TiNbSiGe (Cmm2)

The starting structure is that of TiSi (Cmmm), with 1/2 of the Si replaced by Ge and 1/2 of the Ti replaced by Nb in one ordered arrangement.

We optimised the atoms and lattice with plane-wave r2SCAN in our DFT code, keeping the symmetry. For comparison we relaxed it with PBEsol (our DFT code).

Computing times, on virtual CPUs of a shared Intel Xeon (Granite Rapids) server
Method | k-points | One run
r2SCAN (our DFT code) | 12×12×5 | 3.2 min on 1 CPU
r2SCAN (VASP) | 12×12×5 | not given
PBEsol (our DFT code) | 12×12×5 | 55 s on 1 CPU
r2SCAN (our DFT code, second run) | 12×12×5 | 75 s on 1 CPU
One run is the wall time to compute the 4-atom cell from scratch, at fixed geometry with those k-points, plus any analysis of its bands, orbitals and charges, which differs between methods.

The plasma energy is the unscreened one, from the bands' slopes on the Fermi surface, which was sampled on a fine grid of its own, and not on the k-mesh. It is not the plasmon's energy, which is shifted by transitions between bands. Among metals that have been measured, Drude fits to optical data mostly come within 10% of such values for simple and noble metals. They are up to about 40% lower for transition metals and their compounds, and lower still for strongly correlated ones. The mean over directions is a root mean square. The product ρλ of resistivity and mean free path follows from the Fermi surface alone, which was sampled on a fine grid of its own, and not on the k-mesh. It assumes one mean free path λ for all electrons, and gives neither ρ nor λ by itself. The smaller it is, the less resistivity a thin film's or wire's surfaces add. As a guide to real films it is rough: among metals that have been measured, fits to resistivity against thickness match it for some, and are larger for most, at times tenfold. The mean over directions is a harmonic one.

Property | Method and value
Formation energy (eV/atom) | r2SCAN gives −0.398, PBEsol gives −0.464
Volume per atom (Å³) | r2SCAN gives 15.80, PBEsol gives 15.47
Drude plasma energy (mean over directions), in eV | r2SCAN gives 4.77, PBEsol gives 4.69
Resistivity times mean free path, ρλ (mean over directions), in 10⁻¹⁶ Ω m² | r2SCAN gives 13.1, PBEsol gives 13.1

It has no band gap in r2SCAN, and the states at the Fermi level are mainly Ti d and Nb d.

At 0 K, PBEsol finds no imaginary vibration in a supercell of 72 atoms, though the machine-learned potential PET-OMAD-S finds it unstable, with imaginary vibration at the zone centre (down to 30i cm⁻¹).

{"space_group": "Cmm2 (No. 35)", "abc_angstrom": [3.608, 4.64, 7.549], "angles": [90, 90, 90], "sites": [["Si", "2a", 0, 0, 0.2568], ["Ti", "2b", 0, 0.5, 0.4915], ["Ge", "2a", 0, 0, 0.7438], ["Nb", "2b", 0, 0.5, 0.0079]]}